Relaxed structures: MgPd2Zn3

In MgPd2Zn3, every Zn atom was replaced by Ag, Cd or In. Each began in the structure of MgPd2Zn3, and the atoms and the lattice relaxed within its symmetry.

MgPd2Zn3 (P6/mmm), relaxed in HSEsol (our DFT code):
{"group": "P6/mmm", "cell": {"a": 5.09, "c": 4.231}, "sites": [["Mg", "1a", 0, 0, 0], ["Pd", "2c", "1/3", "2/3", 0], ["Zn", "3g", 0, 0.5, 0.5]]}

MgPd2Zn3 (P6/mmm), relaxed in vdW-DF-C09 (SIESTA):
{"group": "P6/mmm", "cell": {"a": 5.039, "c": 4.274}, "sites": [["Mg", "1a", 0, 0, 0], ["Pd", "2c", "1/3", "2/3", 0], ["Zn", "3g", 0, 0.5, 0.5]]}

MgPd2Ag3 (P6/mmm), unstable to distortion according to a learned potential, relaxed in PBEsol (our DFT code):
{"group": "P6/mmm", "cell": {"a": 5.241, "c": 4.575}, "sites": [["Ag", "3g", 0, 0.5, 0.5], ["Mg", "1a", 0, 0, 0], ["Pd", "2c", "1/3", "2/3", 0]]}

MgPd2Ag3 (P6/mmm), unstable to distortion according to a learned potential, relaxed in r2SCAN+SOC (our DFT code):
{"group": "P6/mmm", "cell": {"a": 5.277, "c": 4.621}, "sites": [["Ag", "3g", 0, 0.5, 0.5], ["Mg", "1a", 0, 0, 0], ["Pd", "2c", "1/3", "2/3", 0]]}

MgPd2Ag3 (P6/mmm), unstable to distortion according to a learned potential, relaxed in HSE06 (our DFT code):
{"group": "P6/mmm", "cell": {"a": 5.313, "c": 4.643}, "sites": [["Ag", "3g", 0, 0.5, 0.5], ["Mg", "1a", 0, 0, 0], ["Pd", "2c", "1/3", "2/3", 0]]}

MgPd2Ag3 (P6/mmm), unstable to distortion according to a learned potential, relaxed in HSEsol (our DFT code):
{"group": "P6/mmm", "cell": {"a": 5.25, "c": 4.579}, "sites": [["Ag", "3g", 0, 0.5, 0.5], ["Mg", "1a", 0, 0, 0], ["Pd", "2c", "1/3", "2/3", 0]]}

MgPd2Cd3 (P6/mmm), unstable to distortion according to a learned potential, relaxed in PBEsol (our DFT code):
{"group": "P6/mmm", "cell": {"a": 5.495, "c": 4.502}, "sites": [["Cd", "3g", 0, 0.5, 0.5], ["Mg", "1a", 0, 0, 0], ["Pd", "2c", "1/3", "2/3", 0]]}

MgPd2Cd3 (P6/mmm), unstable to distortion according to a learned potential, relaxed in r2SCAN+SOC (our DFT code):
{"group": "P6/mmm", "cell": {"a": 5.539, "c": 4.529}, "sites": [["Cd", "3g", 0, 0.5, 0.5], ["Mg", "1a", 0, 0, 0], ["Pd", "2c", "1/3", "2/3", 0]]}

MgPd2Cd3 (P6/mmm), unstable to distortion according to a learned potential, relaxed in HSE06 (our DFT code):
{"group": "P6/mmm", "cell": {"a": 5.603, "c": 4.512}, "sites": [["Cd", "3g", 0, 0.5, 0.5], ["Mg", "1a", 0, 0, 0], ["Pd", "2c", "1/3", "2/3", 0]]}

MgPd2Cd3 (P6/mmm), unstable to distortion according to a learned potential, relaxed in HSEsol (our DFT code):
{"group": "P6/mmm", "cell": {"a": 5.525, "c": 4.465}, "sites": [["Cd", "3g", 0, 0.5, 0.5], ["Mg", "1a", 0, 0, 0], ["Pd", "2c", "1/3", "2/3", 0]]}

MgPd2In3 (P6/mmm), unstable to distortion according to a learned potential, relaxed in PBEsol (our DFT code):
{"group": "P6/mmm", "cell": {"a": 5.78, "c": 4.324}, "sites": [["In", "3g", 0, 0.5, 0.5], ["Mg", "1a", 0, 0, 0], ["Pd", "2c", "1/3", "2/3", 0]]}

MgPd2In3 (P6/mmm), unstable to distortion according to a learned potential, relaxed in r2SCAN+SOC (our DFT code):
{"group": "P6/mmm", "cell": {"a": 5.807, "c": 4.352}, "sites": [["In", "3g", 0, 0.5, 0.5], ["Mg", "1a", 0, 0, 0], ["Pd", "2c", "1/3", "2/3", 0]]}

MgPd2In3 (P6/mmm), unstable to distortion according to a learned potential, relaxed in HSE06 (our DFT code):
{"group": "P6/mmm", "cell": {"a": 5.818, "c": 4.362}, "sites": [["In", "3g", 0, 0.5, 0.5], ["Mg", "1a", 0, 0, 0], ["Pd", "2c", "1/3", "2/3", 0]]}

MgPd2In3 (P6/mmm), unstable to distortion according to a learned potential, relaxed in HSEsol (our DFT code):
{"group": "P6/mmm", "cell": {"a": 5.75, "c": 4.32}, "sites": [["In", "3g", 0, 0.5, 0.5], ["Mg", "1a", 0, 0, 0], ["Pd", "2c", "1/3", "2/3", 0]]}

MgPd2In3 (P6/mmm), unstable to distortion according to a learned potential, relaxed in vdW-DF-C09 (SIESTA):
{"group": "P6/mmm", "cell": {"a": 5.786, "c": 4.397}, "sites": [["In", "3g", 0, 0.5, 0.5], ["Mg", "1a", 0, 0, 0], ["Pd", "2c", "1/3", "2/3", 0]]}

MgPd2Cd3 (P6/mmm), held on the lattice of MgPd2Zn3, relaxed in r2SCAN (our DFT code):
{"group": "P6/mmm", "cell": {"a": 5.083, "c": 4.282}, "sites": [["Cd", "3g", 0, 0.5, 0.5], ["Mg", "1a", 0, 0, 0], ["Pd", "2c", "1/3", "2/3", 0]]}

MgPd2Cd3 (P6/mmm), held on the lattice of MgPd2Zn3, relaxed in PBEsol (our DFT code):
{"group": "P6/mmm", "cell": {"a": 5.061, "c": 4.262}, "sites": [["Cd", "3g", 0, 0.5, 0.5], ["Mg", "1a", 0, 0, 0], ["Pd", "2c", "1/3", "2/3", 0]]}

MgPd2Cd3 (P6/mmm), held on the lattice of MgPd2Zn3, relaxed in r2SCAN+SOC (our DFT code):
{"group": "P6/mmm", "cell": {"a": 5.083, "c": 4.282}, "sites": [["Cd", "3g", 0, 0.5, 0.5], ["Mg", "1a", 0, 0, 0], ["Pd", "2c", "1/3", "2/3", 0]]}

MgPd2Cd3 (P6/mmm), held on the lattice of MgPd2Zn3, relaxed in HSE06 (our DFT code):
{"group": "P6/mmm", "cell": {"a": 5.149, "c": 4.277}, "sites": [["Cd", "3g", 0, 0.5, 0.5], ["Mg", "1a", 0, 0, 0], ["Pd", "2c", "1/3", "2/3", 0]]}

MgPd2Cd3 (P6/mmm), held on the lattice of MgPd2Zn3, relaxed in HSEsol (our DFT code):
{"group": "P6/mmm", "cell": {"a": 5.09, "c": 4.231}, "sites": [["Cd", "3g", 0, 0.5, 0.5], ["Mg", "1a", 0, 0, 0], ["Pd", "2c", "1/3", "2/3", 0]]}
